Relaxed structures: Sr2Ca4TeSe5

In Sr2Ca4TeSe5, a fraction x of the Se atoms was replaced by S. Every composition used one cell of 12 atoms with 5 of these sites, and the atoms and the lattice relaxed.

Sr2Ca4TeSe4S (C2), relaxed in PBEsol:
{"group": "C2", "cell": {"a": 7.367, "b": 12.758, "c": 7.367, "beta": 109.52}, "sites": [["Ca", "4c", 0.2374, 0.9076, 0.2413], ["Ca", "4c", 0.2451, 0.087, 0.7584], ["S", "2a", 0, 0.7495, 0], ["Se", "2a", 0, 0.0762, 0], ["Se", "2a", 0, 0.4262, 0], ["Se", "2b", 0, 0.2496, 0.5], ["Se", "2b", 0, 0.9246, 0.5], ["Sr", "4c", 0.2487, 0.2554, 0.2427], ["Te", "2b", 0, 0.5737, 0.5]]}

Sr2Ca4TeSe2S3 (C2), relaxed in PBEsol:
{"group": "C2", "cell": {"a": 7.283, "b": 12.604, "c": 7.268, "beta": 109.42}, "sites": [["Ca", "4c", 0.2375, 0.0833, 0.7601], ["Ca", "4c", 0.2451, 0.9113, 0.2399], ["S", "2a", 0, 0.0756, 0], ["S", "2a", 0, 0.4261, 0], ["S", "2b", 0, 0.2494, 0.5], ["Se", "2a", 0, 0.7478, 0], ["Se", "2b", 0, 0.9227, 0.5], ["Sr", "4c", 0.2313, 0.256, 0.2448], ["Te", "2b", 0, 0.5772, 0.5]]}

Sr2Ca4TeSeS4 (C2), relaxed in PBEsol:
{"group": "C2", "cell": {"a": 7.237, "b": 12.524, "c": 7.231, "beta": 109.75}, "sites": [["Ca", "4c", 0.2411, 0.9048, 0.2451], ["Ca", "4c", 0.2416, 0.0837, 0.7558], ["S", "2a", 0, 0.4267, 0], ["S", "2a", 0, 0.7483, 0], ["S", "2b", 0, 0.2489, 0.5], ["S", "2b", 0, 0.9244, 0.5], ["Se", "2a", 0, 0.0759, 0], ["Sr", "4c", 0.2433, 0.2617, 0.2463], ["Te", "2b", 0, 0.5754, 0.5]]}

Sr2Ca4TeS5 (C2), relaxed in PBEsol:
{"group": "C2", "cell": {"a": 7.19, "b": 12.44, "c": 7.177, "beta": 109.54}, "sites": [["Ca", "4c", 0.2364, 0.908, 0.2417], ["Ca", "4c", 0.2368, 0.0836, 0.7592], ["S", "2a", 0, 0.0759, 0], ["S", "2a", 0, 0.427, 0], ["S", "2a", 0, 0.7482, 0], ["S", "2b", 0, 0.2491, 0.5], ["S", "2b", 0, 0.9235, 0.5], ["Sr", "4c", 0.2398, 0.2589, 0.2441], ["Te", "2b", 0, 0.5752, 0.5]]}
